Relaxed structures: MgSnP

Films of MgSnP with (100) faces were cut to different thicknesses. Each has the bulk's composition, and bare surfaces. Indices refer to the conventional cell of the ordered crystal (P4/nmm). The in-plane lattice was held at the bulk's, and all atoms relaxed.

MgSnP (P4/nmm), relaxed in r2SCAN:
{"group": "P4/nmm", "origin": 2, "cell": {"a": 4.399, "c": 8.192}, "sites": [["Mg", "2a", 0.25, 0.75, 0], ["P", "2c", 0.25, 0.25, 0.843], ["Sn", "2c", 0.25, 0.25, 0.5362]]}

MgSnP (P4/nmm), relaxed in PBEsol:
{"group": "P4/nmm", "origin": 2, "cell": {"a": 4.375, "c": 8.147}, "sites": [["Mg", "2a", 0.25, 0.75, 0], ["P", "2c", 0.25, 0.25, 0.8406], ["Sn", "2c", 0.25, 0.25, 0.5322]]}

The (100) surface of MgSnP (P4/nmm), 4.4 Å film, relaxed in r2SCAN:
6
Lattice="4.3993 0 0 0 8.1924 0 0 0 15.1878" pbc="T T F"
P 0 6.971 6.441
Mg 2.2 7.994 6.591
Sn 0 4.497 6.817
Sn 2.2 3.695 8.371
Mg 0 0.198 8.597
P 2.2 1.222 8.747

The (100) surface of MgSnP (P4/nmm), 4.4 Å film, relaxed in PBEsol:
6
Lattice="4.3752 0 0 0 8.1468 0 0 0 15.1878" pbc="T T F"
P 0 6.932 6.419
Mg 2.188 7.987 6.586
Sn 0 4.459 6.789
Sn 2.188 3.687 8.398
Mg 0 0.159 8.602
P 2.188 1.215 8.769

The (100) surface of MgSnP (P4/nmm), 8.8 Å film, relaxed in r2SCAN:
12
Lattice="4.3993 0 0 0 8.1924 0 0 0 19.5634" pbc="T T F"
P 0 6.946 6.381
Mg 2.2 7.991 6.55
Sn 0 4.502 6.89
P 2.2 1.272 8.642
Mg 0 8.185 8.674
Sn 2.2 3.802 8.777
Sn 0 4.39 10.787
Mg 2.2 0.007 10.889
P 0 6.92 10.922
Sn 2.2 3.691 12.674
Mg 0 0.201 13.014
P 2.2 1.247 13.182

The (100) surface of MgSnP (P4/nmm), 8.8 Å film, relaxed in PBEsol:
12
Lattice="4.3752 0 0 0 8.1468 0 0 0 19.5634" pbc="T T F"
P 0 6.915 6.348
Mg 2.188 7.978 6.541
Sn 0 4.488 6.921
P 2.188 1.276 8.644
Mg 0 8.118 8.668
Sn 2.188 3.801 8.788
Sn 0 4.346 10.775
Mg 2.188 0.028 10.895
P 0 6.871 10.919
Sn 2.188 3.659 12.643
Mg 0 0.168 13.022
P 2.188 1.231 13.215

The (100) surface of MgSnP (P4/nmm), 13.1 Å film, relaxed in r2SCAN:
18
Lattice="4.3993 0 0 0 8.1924 0 0 0 23.939" pbc="T T F"
P 0 6.96 6.335
Mg 2.2 8.009 6.494
Sn 0 4.518 6.878
Mg 0 0.031 8.612
P 2.2 1.31 8.577
Sn 2.2 3.835 8.769
Sn 0 4.428 10.744
Mg 2.2 0.063 10.837
P 0 6.947 10.833
P 2.2 1.246 13.106
Mg 0 8.129 13.102
Sn 2.2 3.765 13.195
Sn 0 4.357 15.17
Mg 2.2 8.161 15.327
P 0 6.882 15.362
Sn 2.2 3.674 17.061
Mg 0 0.183 17.445
P 2.2 1.232 17.604

The (100) surface of MgSnP (P4/nmm), 13.1 Å film, relaxed in PBEsol:
18
Lattice="4.3752 0 0 0 8.1468 0 0 0 23.939" pbc="T T F"
P 0 6.895 6.312
Mg 2.188 7.964 6.502
Sn 0 4.499 7.013
P 2.188 1.284 8.589
Mg 0 8.121 8.625
Sn 2.188 3.802 8.854
Mg 2.188 0.04 10.847
Sn 0 4.353 10.886
P 0 6.875 10.853
P 2.188 1.271 13.086
Sn 2.188 3.794 13.053
Mg 0 8.106 13.092
Sn 0 4.345 15.085
Mg 2.188 0.026 15.314
P 0 6.863 15.35
Sn 2.188 3.648 16.926
Mg 0 0.183 17.437
P 2.188 1.252 17.627

The (100) surface of MgSnP (P4/nmm), 17.5 Å film, relaxed in r2SCAN:
24
Lattice="4.3993 0 0 0 8.1924 0 0 0 28.3146" pbc="T T F"
P 0 6.925 6.326
Mg 2.2 7.976 6.51
Sn 0 4.54 7.042
Mg 0 0.006 8.62
P 2.2 1.277 8.581
Sn 2.2 3.8 8.884
P 0 6.915 10.825
Mg 2.2 8.188 10.822
Sn 0 4.396 10.942
P 2.2 1.27 13.038
Sn 2.2 3.783 13.034
Mg 0 8.17 13.046
Mg 2.2 0.022 15.269
Sn 0 4.41 15.281
P 0 6.923 15.277
Sn 2.2 3.796 17.373
Mg 0 0.004 17.493
P 2.2 1.277 17.489
Sn 0 4.392 19.431
P 0 6.916 19.734
Mg 2.2 8.186 19.694
Sn 2.2 3.652 21.273
Mg 0 0.217 21.805
P 2.2 1.267 21.989

The (100) surface of MgSnP (P4/nmm), 17.5 Å film, relaxed in PBEsol:
24
Lattice="4.3752 0 0 0 8.1468 0 0 0 28.3146" pbc="T T F"
P 0 6.887 6.297
Mg 2.188 7.959 6.5
Sn 0 4.535 7.113
P 2.188 1.284 8.578
Mg 0 8.132 8.613
Sn 2.188 3.797 8.944
Mg 2.188 0.013 10.821
P 0 6.867 10.824
Sn 0 4.352 10.993
P 2.188 1.276 13.039
Mg 0 8.117 13.046
Sn 2.188 3.789 13.067
Sn 0 4.358 15.248
Mg 2.188 0.029 15.268
P 0 6.87 15.275
Sn 2.188 3.795 17.322
P 2.188 1.279 17.491
Mg 0 8.133 17.494
Sn 0 4.349 19.37
Mg 2.188 0.015 19.701
P 0 6.862 19.737
Sn 2.188 3.612 21.202
Mg 0 0.188 21.814
P 2.188 1.26 22.018
